Relaxed structures: AgInTe2

In AgInTe2, a fraction x of the Te atoms was replaced by Se. Every composition used one cell of 8 atoms with 4 of these sites, and the atoms and the lattice relaxed.

AgInTe2 (P-4m2), relaxed in PBEsol (our DFT code):
{"group": "P-4m2", "cell": {"a": 4.521, "c": 6.46}, "sites": [["Ag", "1a", 0, 0, 0], ["In", "1c", 0.5, 0.5, 0.5], ["Te", "2g", 0, 0.5, 0.7614]]}

AgInTe2 (P-4m2), relaxed in AM05 (VASP):
{"group": "P-4m2", "cell": {"a": 4.538, "c": 6.49}, "sites": [["Ag", "1a", 0, 0, 0], ["In", "1c", 0.5, 0.5, 0.5], ["Te", "2g", 0, 0.5, 0.7609]]}

AgInTeSe (Pmm2), relaxed in PBEsol (our DFT code):
{"group": "Pmm2", "cell": {"a": 4.307, "b": 4.433, "c": 6.293}, "sites": [["Ag", "1a", 0, 0, 0.022], ["In", "1d", 0.5, 0.5, 0.4839], ["Se", "1b", 0, 0.5, 0.2395], ["Te", "1c", 0.5, 0, 0.7546]]}

AgInTeSe (Pmm2), relaxed in AM05 (VASP):
{"group": "Pmm2", "cell": {"a": 4.324, "b": 4.447, "c": 6.324}, "sites": [["Ag", "1a", 0, 0, 0.0209], ["In", "1d", 0.5, 0.5, 0.4843], ["Se", "1b", 0, 0.5, 0.2407], ["Te", "1c", 0.5, 0, 0.754]]}

AgInTeSe (Pmm2), relaxed in r2SCAN (our DFT code):
{"group": "Pmm2", "cell": {"a": 4.317, "b": 4.465, "c": 6.422}, "sites": [["Ag", "1a", 0, 0, 0.0223], ["In", "1d", 0.5, 0.5, 0.4844], ["Se", "1b", 0, 0.5, 0.245], ["Te", "1c", 0.5, 0, 0.7484]]}

AgInTeSe (Pmm2), relaxed in PBE (CP2K):
{"group": "Pmm2", "cell": {"a": 4.399, "b": 4.52, "c": 6.477}, "sites": [["Ag", "1a", 0, 0, 0.0217], ["In", "1d", 0.5, 0.5, 0.4842], ["Se", "1b", 0, 0.5, 0.2426], ["Te", "1c", 0.5, 0, 0.7515]]}

AgInSe2 (P-4m2), relaxed in AM05 (VASP):
{"group": "P-4m2", "cell": {"a": 4.224, "c": 6.183}, "sites": [["Ag", "1a", 0, 0, 0], ["In", "1c", 0.5, 0.5, 0.5], ["Se", "2g", 0, 0.5, 0.752]]}

AgInSe2 (P-4m2), relaxed in PBE (CP2K):
{"group": "P-4m2", "cell": {"a": 4.29, "c": 6.332}, "sites": [["Ag", "1a", 0, 0, 0], ["In", "1c", 0.5, 0.5, 0.5], ["Se", "2g", 0, 0.5, 0.7499]]}
